Monoclinic AgVGe2O6 from first principles

The starting structure is that of LiScSi2O6 (C2/c), with Sc replaced by V, Si replaced by Ge, and Li replaced by Ag.

Method
VASP relaxed the atoms and the lattice in PBE+U, with PBE PAW potentials (O, V_pv, Ge_d, Ag), a 520 eV cutoff, Gaussian smearing of 0.05 eV, U = 3.25 eV on V d and 4×4×4 k-points along the computed cell's own vectors. r2SCAN was run once at that geometry, with no U, from the same starting spins. The spins are collinear and spin–orbit coupling is left out, so no moment has an orbital part. An atom's moment is the part within a sphere round it, so the atoms' moments needn't add up to the cell's. In a test, such moments on V to Ni lay typically 0.2 to 0.4 μB from measured ordered moments. In a test, a search of spin orders like the one below ended with antiparallel spins for three in four known antiferromagnets, and with parallel ones for seven in eight ferromagnets.

Computing times, on virtual CPUs of a shared server
Method | k-points | Work | Runs | Total CPU time
PBE+U (VASP) | 4×4×4 | 1 cell of 20 atoms, relaxed | 5 | 2 h
r2SCAN (VASP) | 4×4×4 | 1 cell of 20 atoms, fixed geometry | 1 | 49 min
A total includes any relaxation, mostly from another method's geometry, and further runs for band edges, spin states, other properties or references, whose cells and meshes can differ.

The PBE+U formation energy is against the pure elements, each relaxed by the same method but with no U on V. It includes the fitted corrections of Wang et al. (2021) that the Materials Project uses: −0.687 eV for each O and −1.700 eV for each V. In a test on known compounds, such values lay typically 0.05 eV per atom from measured enthalpies, and over 0.18 in one case of ten. It doesn't show whether the crystal is stable against other compounds.

Results
Net spin moment of the 20-atom cell: PBE+U gives 4.00 μB, r2SCAN gives 4.00 μB
Formation energy: PBE+U gives −1.925 eV/atom
Volume: PBE+U gives 12.57 Å³ per atom

In PBE+U the state given has parallel spins, and a gap at the computed k-points. Its spins started with sizes of 3 μB on V. The crystal was first relaxed from a start with parallel spins, and one other pattern of signs was then tried at that geometry. The first state is the one given. The other had antiparallel spins that cancel, and lay 4 meV per atom of V above it. So small a difference leaves the true order open. The relaxation kept the symmetry of the atoms and their starting spins. Any distortions of under 0.02 Å were then averaged out.

Structure
The crystal is monoclinic, C2/c (No. 15), with a = 10.272 Å, b = 9.071 Å, c = 5.638 Å, β = 106.9°. These and the sites are of the conventional cell, and the computed one has 20 atoms.

Element | Site | Position | Spin moment in PBE+U (μB) | Spin moment in r2SCAN (μB)
O | 8f | 0.3565, 0.0046, 0.0103 | 0.00 | 0.00
O | 8f | 0.1045, 0.0789, 0.1315 | −0.01 | 0.00
O | 8f | 0.3541, 0.2711, 0.2916 | −0.01 | −0.01
V | 4e | 0, 0.0969, 3/4 | 1.89 | 1.85
Ge | 8f | 0.2846, 0.0947, 0.2255 | 0.01 | 0.01
Ag | 4e | 0, 0.3043, 1/4 | 0.00 | 0.00